Relaxed structures: WMoN2

In WMoN2, every W atom was replaced by Ti, Cr or Nb. Each began in the structure of WMoN2, and the atoms and the lattice relaxed within its symmetry.

NbMoN2 (Pmm2), held on the lattice of WMoN2, relaxed in PBE (VASP):
{"group": "Pmm2", "cell": {"a": 2.872, "b": 2.881, "c": 4.98}, "sites": [["Mo", "1b", 0, 0.5, 0.0019], ["N", "1a", 0, 0, 0.6674], ["N", "1c", 0.5, 0, 0.1648], ["Nb", "1d", 0.5, 0.5, 0.4992]]}
